Relaxed structures: WMo3Se8

Shear strain was applied to WMo3Se8 between [100] and [010]. The strain is the decrease of the right angle between them, in hundredths of a radian. Indices refer to the conventional cell of the ordered crystal (Pmm2). On the hexagonal axes of the simpler crystal in which Mo and W aren't told apart, [010] is of the type <0001> and [100] is of the type <11-20>. Only the atoms relaxed in the strained cells.

WMo3Se8 (Pmm2), +1.2% shear strain between [100] and [010], relaxed in PBE+D3(BJ) (GPAW):
{"group": "P2", "cell": {"a": 3.276, "b": 5.675, "c": 12.724, "beta": 90.69}, "sites": [["Mo", "1b", 0, 0.8329, 0.5], ["Mo", "1c", 0.5, 0.668, 0], ["Mo", "1d", 0.5, 0.333, 0.5], ["Se", "2e", 0.0057, 0.1663, 0.6315], ["Se", "2e", 0.0057, 0.8334, 0.1321], ["Se", "2e", 0.4943, 0.3341, 0.8681], ["Se", "2e", 0.4943, 0.6663, 0.3685], ["W", "1a", 0, 0.166, 0]]}

WMo3Se8 (Pmm2), +2.4% shear strain between [100] and [010], relaxed in PBE+D3(BJ) (GPAW):
{"group": "P2", "cell": {"a": 3.277, "b": 5.675, "c": 12.725, "beta": 91.38}, "sites": [["Mo", "1b", 0, 0.8318, 0.5], ["Mo", "1c", 0.5, 0.6692, 0], ["Mo", "1d", 0.5, 0.3318, 0.5], ["Se", "2e", 0.0114, 0.1651, 0.6315], ["Se", "2e", 0.0114, 0.8346, 0.1321], ["Se", "2e", 0.4885, 0.3353, 0.8681], ["Se", "2e", 0.4886, 0.6651, 0.3685], ["W", "1a", 0, 0.1672, 0]]}

WMo3Se8 (Pmm2), +3.6% shear strain between [100] and [010], relaxed in PBE+D3(BJ) (GPAW):
{"group": "P2", "cell": {"a": 3.277, "b": 5.675, "c": 12.726, "beta": 92.06}, "sites": [["Mo", "1b", 0, 0.8299, 0.5], ["Mo", "1c", 0.5, 0.671, 0], ["Mo", "1d", 0.5, 0.3299, 0.5], ["Se", "2e", 0.0172, 0.1632, 0.6315], ["Se", "2e", 0.0172, 0.8364, 0.1321], ["Se", "2e", 0.4827, 0.3372, 0.8681], ["Se", "2e", 0.4829, 0.6632, 0.3685], ["W", "1a", 0, 0.1691, 0]]}
